Relaxed structures: PdTe2

In PdTe2, a fraction x of the Pd atoms was replaced by Pt. Every composition used one cell of 6 atoms with 2 of these sites, and the atoms and the lattice relaxed.

PdTe2 (C2/m), relaxed in PBE (VASP):
{"group": "C2/m", "cell": {"a": 7.101, "b": 4.103, "c": 5.201, "beta": 90.01}, "sites": [["Pd", "2a", 0, 0, 0], ["Te", "4i", 0.1662, 0.5, 0.2628]]}

PdPtTe4 (C2/m), relaxed in PBE (VASP):
{"group": "C2/m", "cell": {"a": 12.705, "b": 4.092, "c": 7.094, "beta": 123.92}, "sites": [["Pd", "2d", 0, 0.5, 0.5], ["Pt", "2a", 0, 0, 0], ["Te", "4i", 0.1278, 0.5, 0.2929], ["Te", "4i", 0.1315, 0, 0.7997]]}

PtTe2 (C2/m), relaxed in PBE (VASP):
{"group": "C2/m", "cell": {"a": 7.075, "b": 4.089, "c": 5.363, "beta": 90.16}, "sites": [["Pt", "2a", 0, 0, 0], ["Te", "4i", 0.1672, 0.5, 0.2541]]}
